Relaxed structures: AgAl3

The outermost plane of Ag on both faces of a (11-20) film of AgAl3 was replaced by Mg, Zn or Hg. The film has 28 atoms in its cell. They relaxed, at the in-plane lattice that an earlier step gave it.

A (11-20) film of AgAl3, about 10 Å thick, relaxed in PBEsol:
28
Lattice="9.224 0 0 0 4.9508 0 0 0 21.6653" pbc="T T F"
Al 4.612 0.589 6.637
Ag 0 2.674 6.583
Al 2.285 4.096 6.64
Al 6.939 4.096 6.64
Ag 0 0.159 7.865
Al 2.247 1.651 7.894
Al 6.978 1.651 7.894
Al 4.612 3.168 7.984
Al 4.612 0.793 9.433
Ag 0 2.551 9.421
Al 2.245 4.139 9.449
Al 6.979 4.139 9.449
Ag 0 0.06 10.833
Al 2.247 1.636 10.833
Al 6.977 1.636 10.833
Al 4.612 3.267 10.833
Al 4.612 0.793 12.232
Ag 0 2.551 12.244
Al 2.245 4.139 12.216
Al 6.979 4.139 12.216
Al 4.612 3.168 13.681
Ag 0 0.159 13.8
Al 2.247 1.651 13.771
Al 6.978 1.651 13.771
Al 4.612 0.589 15.028
Al 2.285 4.096 15.025
Al 6.939 4.096 15.025
Ag 0 2.674 15.082

A (11-20) film of AgAl3, about 10 Å thick, with Mg for the outermost Ag, relaxed in PBEsol:
28
Lattice="9.224 0 0 0 4.9508 0 0 0 21.5011" pbc="T T F"
Mg 0 2.566 6.281
Al 4.612 0.669 6.551
Al 2.359 4.129 6.582
Al 6.865 4.129 6.582
Ag 0 0.135 7.68
Al 2.29 1.646 7.887
Al 6.934 1.646 7.887
Al 4.612 3.206 7.929
Ag 0 2.538 9.282
Al 4.612 0.797 9.372
Al 2.224 4.121 9.363
Al 7 4.121 9.363
Ag 0 0.053 10.751
Al 2.243 1.635 10.751
Al 6.981 1.635 10.751
Al 4.612 3.285 10.751
Al 4.612 0.797 12.129
Al 2.224 4.121 12.138
Al 7 4.121 12.138
Ag 0 2.538 12.219
Al 2.29 1.646 13.614
Al 6.934 1.646 13.614
Al 4.612 3.206 13.572
Ag 0 0.135 13.821
Al 2.359 4.129 14.919
Al 6.865 4.129 14.919
Al 4.612 0.669 14.95
Mg 0 2.566 15.22

A (11-20) film of AgAl3, about 10 Å thick, with Zn for the outermost Ag, relaxed in PBEsol:
28
Lattice="9.224 0 0 0 4.9508 0 0 0 21.5011" pbc="T T F"
Al 4.612 0.594 6.52
Zn 0 2.709 6.607
Al 2.295 4.085 6.564
Al 6.929 4.085 6.564
Ag 0 0.199 7.67
Al 2.254 1.641 7.825
Al 6.97 1.641 7.825
Al 4.612 3.174 7.902
Al 4.612 0.777 9.34
Ag 0 2.545 9.336
Al 2.231 4.131 9.356
Al 6.993 4.131 9.356
Ag 0 0.066 10.751
Al 2.254 1.632 10.751
Al 6.97 1.632 10.751
Al 4.612 3.262 10.751
Al 2.231 4.131 12.145
Al 6.993 4.131 12.145
Al 4.612 0.777 12.161
Ag 0 2.545 12.165
Al 4.612 3.174 13.599
Al 2.254 1.641 13.677
Al 6.97 1.641 13.677
Ag 0 0.199 13.831
Zn 0 2.709 14.894
Al 2.295 4.085 14.937
Al 6.929 4.085 14.937
Al 4.612 0.594 14.981

A (11-20) film of AgAl3, about 10 Å thick, with Hg for the outermost Ag, relaxed in PBEsol:
28
Lattice="9.224 0 0 0 4.9508 0 0 0 21.5011" pbc="T T F"
Hg 0 2.644 6.197
Al 4.612 0.626 6.545
Al 2.304 4.11 6.541
Al 6.92 4.11 6.541
Ag 0 0.162 7.798
Al 2.259 1.64 7.839
Al 6.965 1.64 7.839
Al 4.612 3.18 7.884
Ag 0 2.558 9.319
Al 4.612 0.782 9.364
Al 2.245 4.126 9.358
Al 6.979 4.126 9.358
Ag 0 0.065 10.751
Al 2.252 1.635 10.751
Al 6.972 1.635 10.751
Al 4.612 3.271 10.751
Al 4.612 0.782 12.137
Al 2.245 4.126 12.143
Al 6.979 4.126 12.143
Ag 0 2.558 12.182
Al 4.612 3.18 13.617
Ag 0 0.162 13.703
Al 2.259 1.64 13.662
Al 6.965 1.64 13.662
Al 4.612 0.626 14.956
Al 2.304 4.11 14.96
Al 6.92 4.11 14.96
Hg 0 2.644 15.304
